Relaxed structures: TaS2

Biaxial strain was applied to a sheet of TaS2 in its plane. Positive strain is tensile. Only the atoms relaxed in the strained cells.

A sheet of TaS2, -1.6% biaxial strain in its plane, relaxed in PBEsol (Quantum ESPRESSO):
3
Lattice="3.2437 0 0 -1.6219 2.8091 0 0 0 16.1346" pbc="T T F"
S 0 1.873 6.494
Ta 0 0 8.067
S 0 1.873 9.641

A sheet of TaS2, -0.8% biaxial strain in its plane, relaxed in PBEsol (Quantum ESPRESSO):
3
Lattice="3.2701 0 0 -1.635 2.832 0 0 0 16.1346" pbc="T T F"
S 0 1.888 6.502
Ta 0 0 8.067
S 0 1.888 9.632

A sheet of TaS2, +0.8% biaxial strain in its plane, relaxed in PBEsol (Quantum ESPRESSO):
3
Lattice="3.3228 0 0 -1.6614 2.8776 0 0 0 16.1346" pbc="T T F"
S 0 1.918 6.519
Ta 0 0 8.067
S 0 1.918 9.616

A sheet of TaS2, +1.6% biaxial strain in its plane, relaxed in PBEsol (Quantum ESPRESSO):
3
Lattice="3.3492 0 0 -1.6746 2.9005 0 0 0 16.1346" pbc="T T F"
S 0 1.934 6.527
Ta 0 0 8.067
S 0 1.934 9.607
